Tetragonal MgCdF4 from first principles

MgCdF4 was modelled from MgF2 (Pnnm) by replacing 50% of the Mg by Cd in an ordered pattern.

Structure relaxed by r2SCAN in our DFT code. Also run on that structure: the hybrid HSE06 (VASP). Relaxed separately: PBEsol (our DFT code) and the machine-learned potential PET-MAD-S 1.6.

Computing times, on virtual CPUs of a shared AMD EPYC server
Method | k-points | One run
r2SCAN (our DFT code) | 5×5×5 | 41 s on 1 CPU
PBEsol (our DFT code) | 5×5×5 | 26 s on 1 CPU
r2SCAN+D4 (our DFT code) | 5×5×5 | 22 s on 1 CPU
mTASK (VASP) | 5×5×5 | not given
TPSSh (VASP) | 3×3×3 | not given
HSE06 (VASP) | 3×3×3 | not given
HSE06+BSE (VASP) | 5×5×5 | not given
PET-MAD-S 1.6 | n/a | under 1 s on 1 CPU
One run is the wall time to compute the 12-atom cell from scratch, at fixed geometry with those k-points, plus any analysis of its bands, orbitals and charges, which differs between methods. The time of a method with +BSE in its name includes its semilocal bands and screening, but not the run whose gap it borrows.

Tetragonal, I41md (No. 109), with a = 6.869 Å, c = 6.609 Å
F 8b (0, 0.188, 0.025), 8b (0.301, 0, 0.226)
Cd 4a (0, 0, 0.747)
Mg 4a (0, 0, 0.250)

Mg has 6 F at 1.97 to 2.07 Å; Cd has 6 F at 2.15 to 2.25 Å.

Property | r2SCAN | HSE06 | PBEsol | PET-MAD-S 1.6
Band gap (eV) | 4.86 | 6.24 | 4.01 | n/a
Formation energy (eV/atom) | −3.114 | n/a | −2.815 | −3.140
Volume per atom (Å³) | 12.99 | n/a | 13.06 | 12.98
Mean static permittivity | 6.7 | n/a | 7.1 | n/a
Bulk modulus (GPa) | n/a | n/a | 88 | 91
Harmonic-mean electron mass (m_e) | 0.520 | n/a | 0.495 | n/a
Long-wavelength refractive index | 1.48 | n/a | 1.53 | n/a
Shear modulus (GPa) | n/a | n/a | 24 | 28
Debye temperature from elasticity (K) | n/a | n/a | 331 | 354

In r2SCAN the gap is indirect; the valence edge is mainly F p and Cd d. Excitons were added by the Bethe-Salpeter equation (HSE06+BSE, in VASP), on PBEsol bands moved rigidly to the gap of HSE06. A supercell's folded zone can make an indirect gap and its exciton count as direct. In tests, such excitons' binding energies lay up to 35% above those of published calculations. The ions are held still. In a polar crystal their screening weakens the real binding, at times severalfold if it is well under 1 eV. The equation's k-mesh and limited bands can put its refractive index 5% off, or 10% near the absorption edge. HSE06's gap is often 1 to 3 eV too narrow in a wide-gap crystal, and about 1 eV in a thin film, which puts the excitons too low by as much, and an index up to 15% too high. In HSE06+BSE, the lowest direct exciton's binding energy is 1.51 eV, the lowest bright exciton's energy is 5.40 eV and the mean refractive index at 589 nm is 1.53. The binding energy counts from the smallest direct gap, and that exciton is dark or weak.

At 0 K, r2SCAN finds no imaginary vibration at the zone centre, though local-orbital PBEsol in the program SIESTA finds it unstable, with imaginary vibration at the zone centre (down to 62i cm⁻¹). Its r2SCAN energy of mixing from MgF2 and CdF2 in the P42/mnm structure is +27 meV/atom.